Relaxed structures: Ca2TiMnO6

In Ca2TiMnO6, every Mn atom was replaced by Cr or Sn. Each began in the structure of Ca2TiMnO6, and the atoms and the lattice relaxed within its symmetry.

Ca2TiMnO6 (P4/mmm), spin-polarized, not the ground state, unstable to distortion according to a learned potential, relaxed in PBE (Quantum ESPRESSO):
{"group": "P4/mmm", "cell": {"a": 3.831, "c": 7.607}, "sites": [["Ca", "2g", 0, 0, 0.2412], ["Mn", "1c", 0.5, 0.5, 0], ["O", "2e", 0, 0.5, 0.5], ["O", "2f", 0, 0.5, 0], ["O", "2h", 0.5, 0.5, 0.2438], ["Ti", "1d", 0.5, 0.5, 0.5]]}

Ca2TiCrO6 (P4/mmm), spin-polarized, unstable to distortion according to a learned potential, relaxed in PBE (Quantum ESPRESSO):
{"group": "P4/mmm", "cell": {"a": 3.823, "c": 7.68}, "sites": [["Ca", "2g", 0, 0, 0.2463], ["Cr", "1c", 0.5, 0.5, 0], ["O", "2e", 0, 0.5, 0.5], ["O", "2f", 0, 0.5, 0], ["O", "2h", 0.5, 0.5, 0.2463], ["Ti", "1d", 0.5, 0.5, 0.5]]}
